Relaxed structures: AlH3

Biaxial strain was applied to AlH3 in the (10-10) plane. Positive strain is tensile. The atoms and the rest of the lattice relaxed, so that the only stress is the imposed one.

AlH3 (R-3c), -1% biaxial strain in the (10-10) plane, relaxed in PBEsol (Quantum ESPRESSO):
{"group": "C2/c", "cell": {"a": 7.486, "b": 4.269, "c": 4.617, "beta": 122.93}, "sites": [["Al", "4d", 0.25, 0.25, 0.5], ["H", "4e", 0, 0.0886, 0.25], ["H", "8f", 0.1698, 0.4192, 0.7488]]}

AlH3 (R-3c), -1% biaxial strain in the (10-10) plane, relaxed in LDA (GPAW):
{"group": "C2/c", "cell": {"a": 7.429, "b": 4.234, "c": 4.589, "beta": 122.89}, "sites": [["Al", "4d", 0.25, 0.25, 0.5], ["H", "4e", 0, 0.0855, 0.25], ["H", "8f", 0.1683, 0.4176, 0.7487]]}

AlH3 (R-3c), -1% biaxial strain in the (10-10) plane, relaxed in r2SCAN (VASP):
{"group": "C2/c", "cell": {"a": 7.676, "b": 4.38, "c": 4.653, "beta": 123.59}, "sites": [["Al", "4d", 0.25, 0.25, 0.5], ["H", "4e", 0, 0.1172, 0.25], ["H", "8f", 0.184, 0.4338, 0.7488]]}

AlH3 (R-3c), -1% biaxial strain in the (10-10) plane, relaxed in PBE (SIESTA):
{"group": "C2/c", "cell": {"a": 7.833, "b": 4.48, "c": 4.743, "beta": 123.56}, "sites": [["Al", "4d", 0.25, 0.25, 0.5], ["H", "4e", 0, 0.1162, 0.25], ["H", "8f", 0.1834, 0.4328, 0.7495]]}

AlH3 (R-3c), +1% biaxial strain in the (10-10) plane, relaxed in PBEsol (Quantum ESPRESSO):
{"group": "C2/c", "cell": {"a": 7.456, "b": 4.355, "c": 4.662, "beta": 122.01}, "sites": [["Al", "4d", 0.25, 0.25, 0.5], ["H", "4e", 0, 0.0972, 0.25], ["H", "8f", 0.1732, 0.4237, 0.751]]}

AlH3 (R-3c), +1% biaxial strain in the (10-10) plane, relaxed in LDA (GPAW):
{"group": "C2/c", "cell": {"a": 7.392, "b": 4.32, "c": 4.632, "beta": 121.92}, "sites": [["Al", "4d", 0.25, 0.25, 0.5], ["H", "4e", 0, 0.0938, 0.25], ["H", "8f", 0.1714, 0.4221, 0.7511]]}

AlH3 (R-3c), +1% biaxial strain in the (10-10) plane, relaxed in r2SCAN (VASP):
{"group": "C2/c", "cell": {"a": 7.652, "b": 4.468, "c": 4.698, "beta": 122.68}, "sites": [["Al", "4d", 0.25, 0.25, 0.5], ["H", "4e", 0, 0.1266, 0.25], ["H", "8f", 0.1879, 0.4383, 0.7509]]}

AlH3 (R-3c), +1% biaxial strain in the (10-10) plane, relaxed in PBE (SIESTA):
{"group": "C2/c", "cell": {"a": 7.852, "b": 4.571, "c": 4.802, "beta": 122.88}, "sites": [["Al", "4d", 0.25, 0.25, 0.5], ["H", "4e", 0, 0.1277, 0.25], ["H", "8f", 0.1887, 0.4388, 0.7506]]}

AlH3 (R-3c), +2% biaxial strain in the (10-10) plane, relaxed in PBEsol (Quantum ESPRESSO) (doubtful):
{"group": "C2/c", "cell": {"a": 7.445, "b": 4.398, "c": 4.686, "beta": 121.57}, "sites": [["Al", "4d", 0.25, 0.25, 0.5], ["H", "4e", 0, 0.1017, 0.25], ["H", "8f", 0.1749, 0.4262, 0.7517]]}

AlH3 (R-3c), +2% biaxial strain in the (10-10) plane, relaxed in LDA (GPAW):
{"group": "C2/c", "cell": {"a": 7.38, "b": 4.363, "c": 4.655, "beta": 121.49}, "sites": [["Al", "4d", 0.25, 0.25, 0.5], ["H", "4e", 0, 0.0981, 0.25], ["H", "8f", 0.173, 0.4244, 0.7519]]}

AlH3 (R-3c), +2% biaxial strain in the (10-10) plane, relaxed in r2SCAN (VASP):
{"group": "C2/c", "cell": {"a": 7.645, "b": 4.512, "c": 4.723, "beta": 122.27}, "sites": [["Al", "4d", 0.25, 0.25, 0.5], ["H", "4e", 0, 0.1313, 0.25], ["H", "8f", 0.1899, 0.4407, 0.7514]]}

AlH3 (R-3c), +2% biaxial strain in the (10-10) plane, other dimensions held, relaxed in PBEsol (Quantum ESPRESSO):
{"group": "C2/c", "cell": {"a": 7.468, "b": 4.398, "c": 4.705, "beta": 121.94}, "sites": [["Al", "4d", 0.25, 0.25, 0.5], ["H", "4e", 0, 0.1011, 0.25], ["H", "8f", 0.1751, 0.4271, 0.7503]]}

AlH3 (R-3c), +2% biaxial strain in the (10-10) plane, other dimensions held, relaxed in LDA (GPAW):
{"group": "C2/c", "cell": {"a": 7.408, "b": 4.363, "c": 4.675, "beta": 121.88}, "sites": [["Al", "4d", 0.25, 0.25, 0.5], ["H", "4e", 0, 0.0977, 0.25], ["H", "8f", 0.1734, 0.4253, 0.7504]]}

AlH3 (R-3c), +2% biaxial strain in the (10-10) plane, other dimensions held, relaxed in r2SCAN (VASP):
{"group": "C2/c", "cell": {"a": 7.662, "b": 4.512, "c": 4.74, "beta": 122.6}, "sites": [["Al", "4d", 0.25, 0.25, 0.5], ["H", "4e", 0, 0.1305, 0.25], ["H", "8f", 0.1899, 0.4417, 0.7501]]}

AlH3 (R-3c), +2% biaxial strain in the (10-10) plane, other dimensions held, relaxed in PBE (SIESTA):
{"group": "C2/c", "cell": {"a": 7.838, "b": 4.616, "c": 4.839, "beta": 122.68}, "sites": [["Al", "4d", 0.25, 0.25, 0.5], ["H", "4e", 0, 0.1315, 0.25], ["H", "8f", 0.1904, 0.4431, 0.749]]}
